Relaxed structures from a DFT study of interstitial As in C (Fd-3m)

They can include metastable forms and reference structures, such as a clean host or a free molecule. Learned potentials proposed many of the starting structures, and made any amorphous part.

A periodic cell (AsC128, charge -3), relaxed in r2SCAN:
129
Lattice="7.1195 -7.1195 0 7.1195 0 7.1195 0 -7.1195 7.1195" pbc="T T T"
C 4.902 -4.005 1.316
C 3.092 -2.275 1.286
C 1.315 -0.452 1.326
C 6.709 -5.774 1.361
C 7.539 -8.474 2.224
C 5.8 -6.669 2.226
C 4.014 -4.895 2.207
C 2.192 -3.142 2.219
C 2.932 -0.666 2.907
C 6.68 -7.561 3.12
C 4.904 -5.782 3.107
C 8.478 -5.792 3.127
C 3.111 -4.023 3.1
C 6.687 -4.007 3.108
C 1.285 -2.268 3.12
C 4.896 -2.3 3.052
C 7.548 -10.242 4.023
C 9.278 -8.516 3.96
C 5.79 -8.439 4.012
C 4.013 -6.665 4
C 7.579 -6.665 4.006
C 2.233 -4.893 4.006
C 5.792 -4.895 3.999
C 3.999 -3.146 3.982
C 4.657 -0.736 4.562
C 6.689 -9.311 4.918
C 4.899 -7.552 4.896
C 8.49 -7.532 4.879
C 3.123 -5.782 4.894
C 6.682 -5.777 4.894
C 1.377 -3.983 4.918
C 4.896 -4.012 4.886
C 8.428 -3.967 4.894
C 3.086 -2.262 4.879
C 6.665 -2.224 4.881
C 10.161 -5.492 5.077
C 11.09 -8.491 5.722
C 9.358 -10.23 5.782
C 4 -8.432 5.79
C 7.595 -8.422 5.784
C 2.236 -6.664 5.794
C 5.791 -6.665 5.784
C 9.372 -6.603 5.802
C 4.013 -4.894 5.784
C 7.555 -4.878 5.788
C 5.778 -3.114 5.777
C 7.702 -11.955 5.859
C 5.795 -10.143 5.862
C 10.278 -7.529 6.633
C 6.717 -11.077 6.718
C 4.897 -9.302 6.704
C 8.482 -9.322 6.677
C 3.111 -7.561 6.669
C 6.69 -7.552 6.673
C 1.398 -5.766 6.716
C 4.895 -5.787 6.674
C 8.452 -5.766 6.69
C 3.13 -4.002 6.682
C 6.66 -4.004 6.679
C 10.146 -3.857 6.736
C 4.893 -2.22 6.651
C 8.406 -2.194 6.665
C 6.766 -0.465 6.713
C 12.239 -5.848 6.764
C 2.199 -8.459 7.55
C 4.001 -6.686 7.55
C 11.196 -6.663 7.525
C 7.601 -13.815 7.596
C 5.824 -11.99 7.601
C 9.371 -12.016 7.583
C 3.981 -10.209 7.568
C 7.595 -10.205 7.587
C 11.134 -10.237 7.569
C 5.788 -8.452 7.553
C 12.91 -8.463 7.559
C 9.372 -8.431 7.552
C 7.566 -6.66 7.57
C 5.776 -4.904 7.575
C 9.317 -4.862 7.587
C 7.536 -3.115 7.574
C 4.896 -7.612 8.4
C 8.471 -7.552 8.448
C 3.096 -5.799 8.446
C 10.261 -5.768 8.419
C 8.484 -11.115 8.473
C 6.69 -9.334 8.458
C 10.252 -9.334 8.453
C 12.029 -7.566 8.45
C 6.659 -5.805 8.463
C 4.886 -4.037 8.483
C 8.409 -4.019 8.482
C 6.647 -2.247 8.468
C 3.943 -8.56 9.244
C 9.292 -13.843 9.302
C 5.787 -10.263 9.312
C 7.578 -8.442 9.35
C 11.138 -8.442 9.341
C 5.768 -6.738 9.283
C 9.362 -6.659 9.327
C 11.095 -12.082 9.354
C 7.596 -12.015 9.363
C 12.879 -10.262 9.383
C 9.371 -10.225 9.357
C 7.519 -4.913 9.384
C 4.67 -6.126 10.021
C 8.466 -9.333 10.239
C 12.012 -9.327 10.242
C 6.667 -7.567 10.235
C 10.243 -7.549 10.226
C 8.459 -5.785 10.239
C 10.259 -11.133 10.258
C 6.631 -4.029 10.319
C 3.891 -7.139 10.683
C 9.342 -11.984 11.135
C 7.556 -10.221 11.125
C 11.137 -10.191 11.145
C 5.778 -8.542 11.059
C 9.346 -8.43 11.126
C 7.582 -6.646 11.153
C 13.055 -11.813 11.488
As 11.894 -13.214 11.885
C 10.216 -9.305 12.021
C 8.456 -7.551 12.017
C 12 -10.943 12.153
C 6.882 -5.7 12.177
C 10.888 -11.634 12.925
C 9.275 -10.155 12.931
C 7.557 -8.449 12.904
C 13.255 -13.658 13.132

A periodic cell (AsC128, charge +3), relaxed in r2SCAN with forces of up to 0.24 eV/Å left:
129
Lattice="7.1195 -7.1195 0 7.1195 0 7.1195 0 -7.1195 7.1195" pbc="T T T"
C 3.118 -2.235 1.285
C 1.322 -0.449 1.285
C 6.689 -5.772 1.353
C 4.908 -3.988 1.354
C 5.8 -6.659 2.245
C 4.02 -4.877 2.245
C 7.578 -8.436 2.252
C 2.244 -3.094 2.254
C 6.687 -7.551 3.133
C 4.912 -5.767 3.129
C 8.475 -5.775 3.127
C 3.129 -3.989 3.133
C 6.692 -3.989 3.128
C 4.91 -2.201 3.125
C 1.295 -2.258 3.16
C 10.012 -7.809 3.682
C 7.543 -10.252 4.027
C 5.794 -8.443 4.018
C 4.02 -6.657 4.013
C 7.573 -6.673 4.024
C 2.236 -4.881 4.018
C 5.801 -4.877 4.012
C 4.008 -3.101 4.021
C 9.151 -8.617 4.232
C 6.668 -9.34 4.916
C 4.912 -7.547 4.898
C 3.132 -5.767 4.897
C 6.691 -5.762 4.903
C 1.339 -4.009 4.914
C 4.918 -3.986 4.902
C 8.449 -3.969 4.904
C 6.715 -2.232 4.907
C 8.377 -7.55 5.015
C 3.139 -2.294 5.008
C 10.091 -5.617 5.075
C 5.071 -0.592 5.084
C 7.568 -12.006 5.796
C 9.338 -10.259 5.84
C 5.789 -10.23 5.796
C 7.532 -8.454 5.844
C 4.022 -8.439 5.781
C 2.239 -6.655 5.781
C 5.804 -6.657 5.781
C 4.022 -4.873 5.78
C 7.575 -4.875 5.8
C 5.807 -3.106 5.801
C 11.151 -8.494 5.876
C 9.304 -6.651 5.874
C 6.682 -11.116 6.69
C 4.911 -9.331 6.67
C 8.456 -9.341 6.715
C 10.247 -7.553 6.724
C 3.135 -7.544 6.654
C 6.686 -7.545 6.687
C 1.348 -5.768 6.67
C 4.926 -5.754 6.65
C 8.446 -5.758 6.729
C 12.026 -5.772 6.718
C 3.138 -3.992 6.687
C 6.697 -3.985 6.686
C 10.243 -3.962 6.718
C 4.925 -2.237 6.731
C 8.468 -2.215 6.669
C 6.719 -0.442 6.718
C 9.35 -11.971 7.538
C 2.233 -8.447 7.529
C 5.829 -8.443 7.534
C 4.042 -6.637 7.512
C 7.575 -13.771 7.569
C 5.798 -11.998 7.588
C 4.024 -10.222 7.569
C 7.57 -10.227 7.587
C 11.141 -10.22 7.585
C 9.352 -8.446 7.596
C 12.929 -8.444 7.602
C 7.579 -6.657 7.584
C 11.137 -6.66 7.601
C 5.809 -4.871 7.559
C 9.357 -4.869 7.601
C 7.585 -3.096 7.579
C 4.989 -7.533 8.356
C 6.719 -5.758 8.442
C 3.148 -5.698 8.364
C 4.922 -3.964 8.442
C 8.469 -11.108 8.465
C 6.692 -9.329 8.465
C 10.252 -9.33 8.476
C 12.033 -7.551 8.482
C 8.471 -7.547 8.476
C 10.249 -5.765 8.483
C 8.473 -3.979 8.477
C 6.699 -2.21 8.477
C 9.343 -13.679 9.178
C 4.132 -8.45 9.164
C 11.14 -11.95 9.295
C 5.851 -6.656 9.291
C 7.577 -12 9.354
C 5.801 -10.22 9.355
C 9.355 -10.216 9.355
C 12.921 -10.212 9.358
C 7.583 -8.442 9.356
C 11.138 -8.439 9.363
C 9.36 -6.659 9.363
C 7.588 -4.875 9.357
C 3.118 -7.576 9.577
C 5.009 -5.671 10.063
C 10.25 -11.097 10.242
C 8.471 -9.328 10.247
C 12.029 -9.328 10.247
C 6.705 -7.547 10.243
C 10.251 -7.548 10.248
C 8.473 -5.768 10.247
C 6.69 -3.991 10.244
C 9.323 -11.96 11.142
C 12.934 -11.983 11.123
C 7.581 -10.219 11.135
C 11.135 -10.214 11.133
C 5.843 -8.476 11.145
C 9.36 -8.438 11.132
C 7.586 -6.661 11.133
As 11.21 -13.712 11.272
C 12.014 -11.105 12.025
C 10.249 -9.326 12.019
C 8.475 -7.551 12.02
C 6.696 -5.784 12.025
C 9.358 -10.212 12.912
C 7.59 -8.443 12.913
C 12.971 -13.797 12.982
C 11.118 -11.947 12.982

A periodic cell (AsC280, charge +1, net moment 2 μB), relaxed in r2SCAN:
281
Lattice="0 -7.1195 10.6792 -7.1195 -10.6792 0 10.6792 0 -7.1195" pbc="T T T"
C 4.026 -10.236 -6.654
C 9.356 -1.341 -6.65
C 3.117 -9.344 -5.781
C 4.892 -7.568 -5.792
C 6.676 -5.793 -5.786
C 8.463 -4.009 -5.783
C 8.457 -0.443 -5.773
C 2.228 -10.231 -4.889
C 4 -8.456 -4.905
C 5.785 -6.678 -4.91
C 7.572 -4.889 -4.912
C 5.781 -3.103 -4.906
C 9.352 -3.112 -4.896
C 7.565 -1.329 -4.893
C 3.12 -11.12 -4.004
C 1.334 -9.343 -4.001
C 4.893 -9.35 -4.027
C 3.1 -7.563 -4.024
C 6.681 -7.566 -4.04
C 4.888 -5.778 -4.033
C 6.676 -3.976 -4.041
C 4.891 -2.221 -4.005
C 8.46 -2.212 -4.014
C 6.673 -0.441 -4.003
C 5.78 -8.466 -3.165
C 3.978 -6.674 -3.157
C 7.591 -6.655 -3.19
C 5.786 -4.848 -3.181
C 2.23 -12.007 -3.119
C 0.445 -10.232 -3.114
C 4.01 -10.231 -3.117
C 2.224 -8.453 -3.117
C 0.444 -6.673 -3.113
C 2.225 -4.898 -3.115
C 4.001 -3.113 -3.119
C 7.568 -3.091 -3.141
C 5.782 -1.33 -3.117
C 4.861 -7.558 -2.305
C 6.68 -5.708 -2.348
C 8.464 -3.967 -2.268
C 3.121 -12.895 -2.23
C -2.226 -11.122 -2.227
C 1.337 -11.122 -2.228
C 4.899 -11.118 -2.224
C -0.445 -9.344 -2.226
C 3.12 -9.343 -2.226
C 1.336 -7.566 -2.226
C -0.444 -5.784 -2.224
C 3.114 -5.791 -2.235
C 1.342 -4.013 -2.225
C 4.898 -3.997 -2.242
C 3.115 -2.226 -2.226
C 6.675 -2.217 -2.235
C 5.762 -6.589 -1.559
C 7.571 -4.84 -1.407
C 2.231 -13.778 -1.346
C 0.444 -12.011 -1.341
C 4.007 -12.011 -1.334
C -1.335 -10.235 -1.338
C 2.225 -10.237 -1.336
C 5.794 -10.231 -1.326
C -3.113 -8.454 -1.336
C 0.448 -8.457 -1.338
C 4.011 -8.449 -1.33
C -1.331 -6.675 -1.336
C 2.228 -6.678 -1.338
C 0.45 -4.898 -1.335
C 4.011 -4.9 -1.346
C 2.231 -3.12 -1.338
C 5.783 -3.108 -1.346
C 4.004 -1.334 -1.339
C 6.721 -7.52 -1.078
C 8.575 -5.662 -0.609
C 3.142 -14.655 -0.452
C -0.445 -11.126 -0.451
C -2.222 -9.345 -0.451
C -0.44 -7.566 -0.452
C 4.914 -5.801 -0.463
C 3.12 -4.009 -0.451
C 6.675 -3.989 -0.454
C 4.892 -2.222 -0.451
C 1.331 -12.901 -0.45
C 4.9 -12.897 -0.443
C -4.002 -11.124 -0.448
C 3.096 -11.143 -0.439
C 4.846 -9.395 -0.41
C 1.336 -9.348 -0.449
C -4.003 -7.566 -0.447
C 3.116 -7.571 -0.447
C -2.22 -5.788 -0.446
C 1.341 -5.788 -0.449
C -0.438 -4.01 -0.444
C 1.345 -2.23 -0.444
C 6.43 -7.813 0.153
C 0.441 -13.786 0.44
C 4.016 -13.782 0.446
C -1.337 -12.014 0.438
C 2.213 -12.025 0.447
C -3.111 -10.236 0.437
C 0.445 -10.239 0.438
C -4.891 -8.456 0.441
C -1.328 -8.457 0.435
C 2.224 -8.461 0.443
C -3.111 -6.678 0.44
C 0.454 -6.677 0.436
C -1.327 -4.897 0.441
C 2.231 -4.898 0.441
C 9.382 -4.855 0.428
C 0.453 -3.117 0.445
C 3.992 -3.105 0.44
C 2.228 -1.335 0.443
C 5.783 -12.017 0.453
C 3.965 -10.276 0.459
C 4.006 -6.701 0.45
As 7.606 -6.63 0.54
C 5.75 -4.854 0.451
C 5.577 -8.661 0.698
C 1.326 -14.669 1.337
C -4.007 -12.902 1.328
C -0.452 -12.9 1.334
C 3.109 -12.909 1.339
C -5.772 -11.125 1.339
C -2.224 -11.128 1.325
C 1.325 -11.131 1.336
C -4 -9.348 1.324
C -0.438 -9.348 1.323
C -2.215 -7.566 1.319
C 1.343 -7.568 1.325
C -0.432 -5.784 1.321
C 3.119 -5.788 1.334
C 10.249 -5.788 1.339
C 1.343 -4.005 1.332
C 4.866 -3.978 1.334
C -0.434 -2.227 1.343
C 4.88 -11.153 1.357
C 3.086 -9.36 1.354
C 4.789 -7.601 1.449
C 6.636 -9.449 1.451
C 8.614 -7.702 1.508
C 6.532 -5.621 1.505
C 4.008 -15.572 2.229
C -1.343 -13.78 2.231
C 2.221 -13.794 2.229
C -6.666 -12.012 2.229
C -3.115 -12.02 2.214
C 0.439 -12.017 2.225
C 3.994 -12.029 2.237
C -4.888 -10.241 2.216
C -1.329 -10.241 2.208
C 2.209 -10.247 2.233
C -3.105 -8.458 2.202
C 0.46 -8.457 2.205
C -1.316 -6.672 2.198
C 2.225 -6.678 2.225
C 0.454 -4.893 2.216
C 3.993 -4.89 2.232
C 2.226 -3.111 2.223
C 0.425 -15.511 2.296
C 5.767 -10.304 2.304
C 3.934 -8.47 2.301
C 7.569 -8.511 2.304
C 5.724 -6.666 2.302
C 9.405 -6.69 2.296
C 1.334 -16.46 3.145
C 3.11 -14.686 3.117
C -5.78 -12.9 3.115
C -2.23 -12.898 3.117
C 1.327 -12.901 3.121
C 4.889 -12.915 3.123
C -3.999 -11.137 3.095
C -0.448 -11.126 3.112
C 3.104 -11.131 3.123
C -2.211 -9.351 3.083
C 1.327 -9.349 3.118
C -0.412 -7.564 3.075
C 6.667 -7.565 3.149
C -2.205 -5.772 3.074
C 1.346 -5.78 3.105
C -0.433 -3.997 3.104
C 3.111 -3.999 3.118
C -0.455 -14.641 3.161
C 6.668 -11.163 3.157
C 4.87 -9.363 3.158
C 8.46 -9.377 3.162
C 3.075 -7.57 3.158
C 4.856 -5.778 3.164
C -1.284 -8.454 3.939
C -1.346 -15.563 4.033
C 2.224 -15.57 4.016
C -3.117 -13.789 4.008
C 0.436 -13.773 4.028
C 3.999 -13.799 4.005
C -4.89 -12.013 4.003
C -1.336 -12.011 4.006
C 2.217 -12.016 4.008
C 5.78 -12.036 4.024
C -3.108 -10.262 3.963
C 7.566 -10.254 4.031
C 0.442 -10.239 4.004
C 3.989 -10.245 4.026
C 2.203 -8.459 4.027
C 5.773 -8.458 4.025
C 0.467 -6.672 3.981
C 3.978 -6.672 4.038
C 7.561 -6.671 4.026
C -1.32 -4.884 3.978
C 2.227 -4.889 4.006
C 0.451 -3.109 4.002
C -3.993 -9.382 4.817
C -2.146 -7.561 4.774
C -0.451 -16.458 4.912
C -2.232 -14.675 4.909
C 1.327 -14.677 4.901
C -4.004 -12.899 4.897
C -0.449 -12.892 4.908
C 3.106 -12.906 4.892
C -2.227 -11.125 4.89
C 1.329 -11.125 4.899
C 4.887 -11.13 4.9
C -0.44 -9.342 4.884
C 3.102 -9.348 4.909
C 6.672 -9.341 4.9
C 1.329 -7.564 4.902
C 4.883 -7.563 4.912
C -0.408 -5.775 4.855
C 3.103 -5.779 4.912
C 1.342 -3.996 4.892
C -3.027 -8.479 5.563
C -1.281 -6.668 5.716
C -3.12 -15.568 5.795
C 0.442 -15.569 5.793
C -4.891 -13.788 5.787
C -1.338 -13.787 5.795
C 2.213 -13.793 5.78
C -3.115 -12.011 5.788
C 0.438 -12.008 5.792
C 3.995 -12.015 5.778
C -1.339 -10.229 5.781
C 2.219 -10.237 5.791
C 0.445 -8.455 5.785
C 3.996 -8.455 5.794
C 2.219 -6.672 5.793
C 5.778 -6.671 5.795
C 0.461 -4.886 5.777
C -2.229 -16.46 6.681
C -4.005 -14.678 6.681
C -0.448 -14.681 6.681
C -2.227 -12.9 6.681
C 1.33 -12.902 6.676
C -4.007 -11.125 6.681
C -0.447 -11.119 6.679
C 3.11 -11.127 6.675
C -2.239 -9.324 6.662
C 1.334 -9.347 6.678
C -0.432 -7.561 6.672
C 3.111 -7.563 6.68
C 1.338 -5.779 6.677
C -3.118 -17.352 7.568
C -4.894 -15.57 7.568
C -1.337 -15.572 7.568
C -3.115 -13.791 7.57
C -1.338 -12.011 7.568
C -3.139 -10.234 7.576
C 0.456 -10.246 7.57
C -1.295 -8.486 7.577
C 2.225 -8.456 7.567
C 0.453 -6.673 7.565
C -4.005 -16.461 8.456
C -5.782 -14.681 8.457
C -2.224 -14.683 8.456
C -4.005 -12.906 8.461
C -2.227 -11.123 8.46
C -0.418 -9.371 8.459
C 1.34 -7.566 8.457
C -4.892 -17.353 9.344
C -4.895 -13.796 9.348
C -3.116 -12.022 9.354
C -1.33 -10.245 9.354
C 0.461 -8.46 9.353
C -5.779 -16.465 10.237
C -0.403 -7.568 10.28

A periodic cell (AsC280, charge +2, net moment 1 μB), relaxed in r2SCAN with forces of up to 0.10 eV/Å left:
281
Lattice="0 -7.1195 10.6792 -7.1195 -10.6792 0 10.6792 0 -7.1195" pbc="T T T"
C 4.028 -10.236 -6.654
C 9.358 -1.342 -6.649
C 3.116 -9.346 -5.782
C 4.892 -7.569 -5.795
C 6.677 -5.793 -5.788
C 8.463 -4.009 -5.782
C 8.459 -0.445 -5.772
C 2.227 -10.231 -4.888
C 4 -8.455 -4.906
C 5.784 -6.677 -4.911
C 7.572 -4.89 -4.912
C 5.781 -3.106 -4.903
C 9.353 -3.112 -4.895
C 7.565 -1.329 -4.892
C 3.12 -11.12 -4.002
C 4.891 -9.351 -4.028
C 1.333 -9.343 -4.001
C 3.098 -7.565 -4.024
C 6.682 -7.564 -4.041
C 4.888 -5.779 -4.031
C 6.678 -3.98 -4.037
C 4.892 -2.223 -4.004
C 8.46 -2.212 -4.013
C 6.673 -0.443 -4.001
C 5.776 -8.463 -3.168
C 3.977 -6.673 -3.155
C 7.594 -6.653 -3.188
C 5.784 -4.855 -3.173
C 2.229 -12.007 -3.116
C 0.444 -10.233 -3.114
C 4.009 -10.23 -3.115
C 2.223 -8.454 -3.116
C 0.444 -6.673 -3.113
C 2.225 -4.899 -3.117
C 4.002 -3.113 -3.117
C 7.568 -3.092 -3.139
C 5.782 -1.332 -3.116
C 4.851 -7.569 -2.307
C 6.684 -5.715 -2.339
C 8.465 -3.968 -2.267
C 3.122 -12.894 -2.23
C -2.225 -11.122 -2.226
C 1.335 -11.122 -2.227
C 4.899 -11.113 -2.22
C -0.445 -9.343 -2.226
C 3.115 -9.345 -2.225
C 1.335 -7.565 -2.226
C -0.444 -5.783 -2.224
C 3.112 -5.789 -2.234
C 1.344 -4.013 -2.225
C 4.896 -4 -2.238
C 3.116 -2.226 -2.226
C 6.676 -2.218 -2.233
C 5.747 -6.594 -1.538
C 7.569 -4.845 -1.409
C 2.232 -13.78 -1.346
C 0.444 -12.012 -1.339
C 4.007 -12.009 -1.331
C -1.334 -10.234 -1.339
C 2.223 -10.237 -1.335
C 5.792 -10.22 -1.318
C -3.112 -8.454 -1.338
C 0.446 -8.455 -1.338
C 4.001 -8.451 -1.33
C -1.331 -6.675 -1.337
C 2.226 -6.676 -1.338
C 0.451 -4.898 -1.336
C 4.006 -4.9 -1.345
C 2.231 -3.12 -1.337
C 5.782 -3.109 -1.346
C 4.006 -1.334 -1.339
C 6.676 -7.561 -1.096
C 8.57 -5.674 -0.626
C 3.139 -14.661 -0.455
C 1.331 -12.905 -0.45
C -0.445 -11.124 -0.451
C -2.222 -9.345 -0.452
C -0.44 -7.565 -0.451
C 4.904 -5.8 -0.458
C 6.674 -3.994 -0.457
C 4.893 -2.222 -0.45
C 4.899 -12.897 -0.443
C -4.001 -11.125 -0.448
C 3.096 -11.141 -0.44
C 4.837 -9.383 -0.403
C 1.334 -9.347 -0.449
C -4.001 -7.566 -0.449
C 3.112 -7.568 -0.446
C -2.219 -5.787 -0.448
C 1.341 -5.786 -0.449
C -0.436 -4.01 -0.444
C 3.118 -4.008 -0.449
C 1.347 -2.23 -0.443
C 6.541 -7.958 0.108
C 0.439 -13.791 0.439
C 4.013 -13.785 0.446
C -1.335 -12.015 0.437
C 2.213 -12.025 0.445
C -3.11 -10.236 0.437
C 0.446 -10.239 0.438
C -4.891 -8.455 0.438
C -1.329 -8.456 0.433
C 2.223 -8.461 0.443
C -3.11 -6.677 0.437
C 0.453 -6.675 0.436
C -1.327 -4.896 0.441
C 2.229 -4.896 0.442
C 5.745 -4.859 0.446
C 9.377 -4.865 0.427
C 0.452 -3.115 0.446
C 3.994 -3.104 0.441
C 2.23 -1.334 0.445
C 5.782 -12.015 0.453
C 3.963 -10.272 0.461
C 4 -6.693 0.453
As 7.63 -6.639 0.547
C 5.562 -8.621 0.703
C 1.325 -14.676 1.332
C -4.007 -12.9 1.332
C -0.451 -12.902 1.333
C 3.108 -12.91 1.336
C -5.771 -11.125 1.341
C -2.222 -11.127 1.325
C 1.327 -11.131 1.335
C -3.999 -9.347 1.322
C -0.438 -9.347 1.321
C -2.215 -7.565 1.317
C 1.344 -7.566 1.324
C -0.432 -5.783 1.32
C 3.115 -5.783 1.335
C 10.249 -5.792 1.337
C 1.342 -4.002 1.332
C 4.865 -3.979 1.335
C -0.433 -2.226 1.345
C 4.879 -11.15 1.355
C 3.088 -9.358 1.353
C 4.791 -7.581 1.449
C 6.641 -9.445 1.458
C 8.622 -7.714 1.514
C 6.517 -5.649 1.487
C 4.008 -15.573 2.226
C -1.342 -13.783 2.229
C 2.22 -13.797 2.226
C -6.665 -12.012 2.232
C -3.113 -12.015 2.217
C 0.44 -12.017 2.223
C 3.993 -12.03 2.234
C -4.886 -10.238 2.216
C -1.328 -10.239 2.207
C 2.211 -10.245 2.232
C -3.104 -8.457 2.201
C 0.463 -8.458 2.202
C -1.316 -6.672 2.196
C 2.226 -6.676 2.225
C 0.454 -4.891 2.216
C 3.992 -4.888 2.234
C 2.226 -3.11 2.226
C 0.426 -15.528 2.282
C 5.764 -10.302 2.3
C 3.937 -8.466 2.296
C 7.572 -8.514 2.309
C 5.718 -6.67 2.302
C 9.409 -6.692 2.298
C 1.333 -16.466 3.141
C 3.109 -14.689 3.114
C -5.779 -12.898 3.119
C -2.228 -12.897 3.116
C 1.328 -12.904 3.116
C 4.889 -12.915 3.119
C -4 -11.131 3.102
C -0.447 -11.126 3.112
C 3.106 -11.131 3.121
C -2.208 -9.348 3.083
C 1.33 -9.349 3.116
C -0.408 -7.563 3.071
C -2.204 -5.771 3.073
C 1.347 -5.778 3.103
C -0.432 -3.996 3.104
C 3.112 -3.996 3.12
C -0.455 -14.652 3.152
C 6.669 -11.161 3.153
C 4.872 -9.361 3.154
C 8.463 -9.379 3.165
C 3.079 -7.568 3.154
C 6.667 -7.567 3.151
C 4.856 -5.777 3.165
C -1.277 -8.454 3.934
C -1.347 -15.563 4.03
C 2.222 -15.573 4.013
C -3.114 -13.788 4.01
C 0.437 -13.778 4.022
C 3.999 -13.8 4.002
C -4.889 -12.008 4.009
C -1.336 -12.011 4.006
C 2.218 -12.018 4.005
C 5.78 -12.036 4.021
C 7.566 -10.256 4.031
C -3.102 -10.249 3.972
C 0.446 -10.239 4.002
C 3.99 -10.244 4.023
C 2.207 -8.459 4.025
C 5.773 -8.459 4.026
C 0.47 -6.671 3.979
C 3.978 -6.673 4.037
C 7.562 -6.674 4.027
C -1.319 -4.883 3.978
C 2.228 -4.889 4.006
C 0.452 -3.109 4.004
C -4.003 -9.364 4.823
C -2.127 -7.549 4.761
C -0.452 -16.459 4.91
C -2.231 -14.675 4.91
C 1.326 -14.68 4.899
C -4.002 -12.897 4.899
C -0.449 -12.894 4.906
C 3.107 -12.907 4.889
C -2.225 -11.122 4.892
C 1.332 -11.126 4.896
C 4.888 -11.13 4.898
C -0.434 -9.342 4.881
C 3.106 -9.349 4.908
C 6.673 -9.343 4.902
C 1.332 -7.563 4.9
C 4.885 -7.563 4.912
C -0.401 -5.771 4.852
C 3.105 -5.779 4.912
C 1.345 -3.995 4.893
C -2.986 -8.446 5.561
C -1.271 -6.666 5.707
C -3.119 -15.569 5.796
C 0.441 -15.571 5.792
C -4.89 -13.787 5.787
C -1.339 -13.787 5.794
C 2.214 -13.793 5.777
C -3.114 -12.008 5.788
C 0.442 -12.01 5.79
C 3.997 -12.016 5.776
C -1.331 -10.23 5.779
C 2.221 -10.238 5.789
C 0.45 -8.457 5.783
C 3.998 -8.455 5.794
C 2.221 -6.672 5.793
C 5.78 -6.673 5.795
C 0.463 -4.885 5.775
C -2.227 -16.46 6.681
C -4.005 -14.679 6.68
C -0.447 -14.68 6.68
C -2.226 -12.898 6.681
C 1.331 -12.904 6.675
C -4.007 -11.12 6.682
C -0.444 -11.122 6.678
C 3.113 -11.127 6.674
C -2.225 -9.328 6.664
C 1.338 -9.348 6.678
C -0.427 -7.561 6.67
C 3.113 -7.563 6.68
C 1.339 -5.779 6.676
C -3.116 -17.352 7.567
C -4.892 -15.571 7.568
C -1.336 -15.572 7.567
C -3.115 -13.791 7.568
C -1.335 -12.011 7.568
C -3.136 -10.235 7.578
C 0.46 -10.248 7.567
C -1.285 -8.492 7.577
C 2.227 -8.456 7.566
C 0.455 -6.675 7.565
C -4.003 -16.462 8.455
C -5.782 -14.683 8.455
C -2.224 -14.682 8.455
C -4.005 -12.906 8.459
C -2.224 -11.125 8.461
C -0.412 -9.375 8.46
C 1.343 -7.567 8.458
C -4.89 -17.354 9.344
C -4.895 -13.797 9.346
C -3.117 -12.021 9.352
C -1.327 -10.246 9.354
C 0.464 -8.462 9.354
C -5.778 -16.466 10.235
C -0.401 -7.571 10.281
